Relaxed structures: CdZnSSe

Films of CdZnSSe with (11-20) faces were cut to different thicknesses. Each has the bulk's composition, and bare surfaces. Indices refer to the conventional cell of the ordered crystal (R3m). The in-plane lattice was held at the bulk's, and all atoms relaxed.

The (11-20) surface of CdZnSSe (R3m), 4.0 Å film, relaxed in r2SCAN:
16
Lattice="13.7304 0.0015 0 -1.1917 6.9019 0 0 0 15.0071" pbc="T T F"
Se 0.747 1.631 6.077
Se 3.491 6.504 6.118
S 10.536 3.352 6.6
S 7.008 4.846 6.617
Cd 3.152 1.471 7.075
Zn 5.655 6.598 7.132
Cd 12.94 3.364 7.255
Zn 9.165 5.026 7.281
Zn 9.761 1.575 7.726
Cd 12.344 6.815 7.752
Zn 6.251 3.147 7.875
Cd 2.556 4.921 7.932
S 7.603 1.395 8.39
S 9.94 6.803 8.407
Se 4.087 3.053 8.889
Se 0.151 5.082 8.93

The (11-20) surface of CdZnSSe (R3m), 4.0 Å film, relaxed in PBEsol:
16
Lattice="13.6211 0 0 -1.183 6.8514 0 0 0 15.0071" pbc="T T F"
Se 0.737 1.61 6.079
Se 3.457 6.47 6.118
S 10.455 3.309 6.577
S 6.952 4.812 6.593
Cd 3.122 1.472 7.088
Zn 5.611 6.556 7.14
Cd 12.837 3.337 7.253
Zn 9.099 4.979 7.277
Zn 9.691 1.553 7.73
Cd 12.245 6.763 7.754
Zn 6.203 3.13 7.867
Cd 2.531 4.898 7.92
S 7.544 1.386 8.414
S 9.864 6.734 8.43
Se 4.048 3.044 8.889
Se 0.146 5.035 8.928

The (11-20) surface of CdZnSSe (R3m), 6.0 Å film, relaxed in r2SCAN:
24
Lattice="13.7304 0.0015 0 -1.1917 6.9019 0 0 0 17.0142" pbc="T T F"
Se 0.567 1.249 6.116
Se 3.517 6.455 6.151
S 10.382 3.129 6.557
S 6.991 4.834 6.572
Cd 3.079 1.494 6.678
Cd 12.842 3.272 6.768
Zn 9.194 4.998 7.043
Zn 5.741 6.696 6.975
Cd 13.673 0.237 8.507
S 7.581 1.418 8.507
Zn 9.918 1.885 8.507
Se 4.057 3.089 8.507
Zn 6.486 3.583 8.507
Se 0.184 4.911 8.507
Cd 2.836 5.427 8.507
S 9.909 6.666 8.507
Zn 9.194 4.998 9.971
Zn 5.741 6.696 10.039
Cd 12.842 3.272 10.246
Cd 3.079 1.494 10.336
S 6.991 4.834 10.442
S 10.382 3.129 10.458
Se 0.567 1.249 10.898
Se 3.517 6.455 10.864

The (11-20) surface of CdZnSSe (R3m), 6.0 Å film, relaxed in PBEsol:
24
Lattice="13.6211 0 0 -1.183 6.8514 0 0 0 17.0142" pbc="T T F"
Se 0.56 1.233 6.126
Se 3.479 6.398 6.157
S 10.302 3.097 6.556
S 6.931 4.792 6.57
Cd 3.05 1.474 6.713
Cd 12.743 3.239 6.804
Zn 5.69 6.646 6.998
Zn 9.124 4.958 7.064
Cd 13.564 0.25 8.507
S 7.525 1.419 8.507
Zn 9.848 1.877 8.507
Se 4.025 3.077 8.507
Zn 6.443 3.567 8.507
Se 0.183 4.891 8.507
Cd 2.814 5.399 8.507
S 9.837 6.626 8.507
Zn 9.124 4.958 9.95
Zn 5.69 6.646 10.016
Cd 12.743 3.239 10.21
Cd 3.05 1.474 10.301
S 6.931 4.792 10.444
S 10.302 3.097 10.459
Se 0.56 1.233 10.888
Se 3.479 6.398 10.857

The (11-20) surface of CdZnSSe (R3m), 8.0 Å film, relaxed in r2SCAN:
32
Lattice="13.7304 0.0015 0 -1.1917 6.9019 0 0 0 19.0214" pbc="T T F"
Se 0.583 1.284 5.966
Se 3.57 6.5 6.034
S 10.358 3.116 6.602
S 6.989 4.831 6.632
Cd 3.066 1.441 6.715
Cd 12.82 3.195 6.854
Zn 5.715 6.671 7.087
Zn 9.169 4.956 7.206
Cd 13.606 0.15 8.231
Cd 2.73 5.299 8.201
Zn 6.456 3.505 8.445
Zn 9.9 1.82 8.458
Se 4.038 3.042 8.524
Se 0.116 4.866 8.545
S 7.574 1.375 8.592
S 9.888 6.627 8.598
S 10.483 3.176 10.424
S 6.978 4.826 10.429
Se 0.712 1.415 10.477
Se 3.443 6.493 10.498
Zn 7.052 0.054 10.576
Zn 9.304 5.271 10.563
Cd 3.326 1.848 10.82
Cd 13.01 3.601 10.79
Zn 9.765 1.505 11.815
Zn 6.311 3.22 11.934
Cd 12.224 6.646 12.167
Cd 2.47 4.892 12.307
S 7.585 1.38 12.389
S 9.763 6.567 12.419
Se 4.166 3.049 12.988
Se -0.013 4.735 13.055

The (11-20) surface of CdZnSSe (R3m), 8.0 Å film, relaxed in PBEsol:
32
Lattice="13.6211 0 0 -1.183 6.8514 0 0 0 19.0214" pbc="T T F"
Se 0.578 1.273 5.983
Se 3.534 6.449 6.045
S 10.278 3.082 6.61
S 6.929 4.789 6.636
Cd 3.037 1.42 6.758
Cd 12.72 3.16 6.901
Zn 5.664 6.62 7.116
Zn 9.098 4.913 7.232
Cd 13.498 0.153 8.235
Cd 2.705 5.266 8.205
Zn 9.829 1.809 8.471
Se 4.001 3.026 8.54
Zn 6.408 3.486 8.456
S 7.515 1.371 8.605
Se 0.115 4.838 8.563
S 9.815 6.581 8.609
S 10.407 3.156 10.413
S 6.923 4.797 10.416
Se 0.706 1.412 10.458
Zn 9.237 5.235 10.55
Se 3.409 6.452 10.481
Zn 6.999 0.06 10.565
Cd 3.296 1.841 10.817
Cd 12.907 3.579 10.786
Zn 9.689 1.487 11.789
Zn 6.256 3.194 11.906
Cd 12.128 6.586 12.12
Cd 2.445 4.846 12.263
S 7.521 1.364 12.385
S 9.686 6.508 12.412
Se 4.126 3.023 12.976
Se -0.013 4.699 13.038

The (11-20) surface of CdZnSSe (R3m), 10.0 Å film, relaxed in r2SCAN:
40
Lattice="13.7304 0.0015 0 -1.1917 6.9019 0 0 0 21.0285" pbc="T T F"
Se 0.544 1.2 5.933
Se 3.596 6.477 6.017
Cd 3.045 1.4 6.593
S 10.327 3.076 6.66
Cd 12.794 3.142 6.74
S 6.98 4.823 6.686
Zn 5.72 6.68 7.102
Zn 9.159 4.937 7.23
Cd 2.764 5.302 8.219
Cd 13.588 0.134 8.257
Se 4.051 3.029 8.366
Se 0.134 4.857 8.358
Zn 6.467 3.519 8.537
S 7.573 1.378 8.624
Zn 9.896 1.823 8.57
S 9.874 6.613 8.622
Zn 7.06 0.043 10.514
Se 0.598 1.349 10.514
Cd 3.205 1.791 10.514
S 10.434 3.132 10.514
Cd 12.968 3.614 10.514
S 6.982 4.798 10.514
Zn 9.319 5.269 10.514
Se 3.453 6.47 10.514
S 7.573 1.378 12.405
S 9.874 6.613 12.406
Zn 9.896 1.823 12.459
Zn 6.467 3.519 12.491
Se 4.051 3.029 12.663
Se 0.134 4.857 12.67
Cd 13.588 0.134 12.771
Cd 2.764 5.302 12.81
Zn 9.159 4.937 13.798
Zn 5.72 6.68 13.926
Cd 12.794 3.142 14.289
S 6.98 4.823 14.343
Cd 3.045 1.4 14.435
S 10.327 3.076 14.368
Se 3.596 6.477 15.011
Se 0.544 1.2 15.095

The (11-20) surface of CdZnSSe (R3m), 10.0 Å film, relaxed in PBEsol:
40
Lattice="13.6211 0 0 -1.183 6.8514 0 0 0 21.0285" pbc="T T F"
Se 0.538 1.186 5.961
Se 3.559 6.42 6.039
Cd 3.016 1.378 6.645
S 10.244 3.044 6.672
S 6.918 4.781 6.697
Cd 12.693 3.108 6.794
Zn 5.667 6.628 7.14
Zn 9.087 4.896 7.263
Cd 2.739 5.269 8.235
Cd 13.479 0.139 8.273
Se 4.016 3.012 8.384
Se 0.132 4.83 8.381
S 7.515 1.375 8.64
Zn 9.824 1.812 8.583
Zn 6.421 3.498 8.553
S 9.8 6.57 8.639
Zn 7.006 0.045 10.514
Se 0.594 1.338 10.514
Cd 3.178 1.781 10.514
S 10.358 3.109 10.514
Cd 12.868 3.585 10.514
S 6.928 4.766 10.514
Zn 9.253 5.229 10.514
Se 3.42 6.424 10.514
S 7.515 1.375 12.388
Zn 9.824 1.812 12.445
S 9.8 6.57 12.39
Zn 6.421 3.498 12.475
Se 4.016 3.012 12.644
Se 0.132 4.83 12.648
Cd 13.479 0.139 12.755
Cd 2.739 5.269 12.793
Zn 9.087 4.896 13.765
Zn 5.667 6.628 13.889
Cd 12.693 3.108 14.234
S 6.918 4.781 14.331
Cd 3.016 1.378 14.384
S 10.244 3.044 14.357
Se 3.559 6.42 14.989
Se 0.538 1.186 15.067
